Relaxed structures: Hf2Zr2C3N

One point defect at a time was put into Hf2Zr2C3N: N vacancy; Hf-on-Zr antisite; N interstitial. The perfect cell has 32 atoms. Its lattice was held, and the atoms relaxed.

A neutral N vacancy in Hf2Zr2C3N (R-3m), 32-atom cell, relaxed in PBEsol (Quantum ESPRESSO):
{"group": "R-3m", "cell": {"a": 6.531, "c": 31.895}, "sites": [["C", "3b", 0, 0, 0.5], ["C", "6c", 0, 0, 0.2508], ["C", "9d", 0, 0.5, 0.5], ["C", "18h", 0.0005, 0.5003, 0.7493], ["Hf", "6c", 0, 0, 0.1252], ["Hf", "18h", 0.0011, 0.5006, 0.1259], ["N", "9e", 0, 0.5, 0], ["Zr", "6c", 0, 0, 0.3757], ["Zr", "18h", 0.0085, 0.5042, 0.3766]]}

A neutral Hf-on-Zr antisite in Hf2Zr2C3N (R-3m), 32-atom cell, relaxed in PBEsol (Quantum ESPRESSO):
{"group": "R3m", "cell": {"a": 6.531, "c": 31.895}, "sites": [["C", "3a", 0, 0, 0], ["C", "3a", 0, 0, 0.2495], ["C", "3a", 0, 0, 0.7506], ["C", "9b", 0.0001, 0.5001, 0.0001], ["C", "9b", 0.0014, 0.5007, 0.7508], ["C", "9b", 0.1669, 0.3337, 0.5827], ["Hf", "3a", 0, 0, 0.1241], ["Hf", "3a", 0, 0, 0.3745], ["Hf", "3a", 0, 0, 0.6256], ["Hf", "9b", 0, 0.5, 0.6256], ["Hf", "9b", 0.1667, 0.3334, 0.7078], ["N", "3a", 0, 0, 0.5], ["N", "9b", 0.1683, 0.3366, 0.833], ["Zr", "3a", 0, 0, 0.8759], ["Zr", "9b", 0.0001, 0.5001, 0.8759], ["Zr", "9b", 0.0003, 0.5001, 0.124]]}

A neutral N interstitial in Hf2Zr2C3N (R-3m), 32-atom cell, relaxed in PBEsol (Quantum ESPRESSO):
{"group": "R3m", "cell": {"a": 6.531, "c": 31.895}, "sites": [["C", "3a", 0, 0, 0.2487], ["C", "3a", 0, 0, 0.4995], ["C", "3a", 0, 0, 0.7514], ["C", "9b", 0.0003, 0.5001, 0.7496], ["C", "9b", 0.0008, 0.5004, 0.4997], ["C", "9b", 0.0033, 0.5016, 0.2499], ["Hf", "3a", 0, 0, 0.1263], ["Hf", "3a", 0, 0, 0.8738], ["Hf", "9b", 0.0036, 0.5018, 0.1256], ["Hf", "9b", 0.167, 0.334, 0.2076], ["N", "3a", 0, 0, 0.7072], ["N", "3a", 0, 0, 0.9993], ["N", "9b", 0.0252, 0.5126, 0.9965], ["Zr", "3a", 0, 0, 0.3734], ["Zr", "3a", 0, 0, 0.6258], ["Zr", "9b", 0.1686, 0.3372, 0.9563], ["Zr", "9b", 0.1764, 0.3528, 0.7088]]}
